Relaxed structures: Bi5SbSe4Te5

In Bi5SbSe4Te5, every Bi atom was replaced by Sc, Ga or As. Each began in the structure of Bi5SbSe4Te5, and the atoms and the lattice relaxed within its symmetry.

Bi5SbSe4Te5 (Cm), relaxed in LDA (VASP):
{"group": "Cm", "cell": {"a": 21.974, "b": 4.233, "c": 10.839, "beta": 116.41}, "sites": [["Bi", "2a", 0.0679, 0, 0.8024], ["Bi", "2a", 0.1045, 0.5, 0.2028], ["Bi", "2a", 0.2347, 0.5, 0.7976], ["Bi", "2a", 0.2614, 0, 0.1953], ["Bi", "2a", 0.3969, 0, 0.786], ["Sb", "2a", 0.4328, 0.5, 0.2077], ["Se", "2a", 0.1649, 0.5, 0.9925], ["Se", "2a", 0.1923, 0, 0.3627], ["Se", "2a", 0.3066, 0.5, 0.6329], ["Se", "2a", 0.4783, 0, 0.642], ["Te", "2a", 0.0271, 0.5, 0.3787], ["Te", "2a", 0.1391, 0, 0.6151], ["Te", "2a", 0.3362, 0, 0.004], ["Te", "2a", 0.3589, 0.5, 0.3785], ["Te", "2a", 0.4984, 0.5, 0.0017]]}
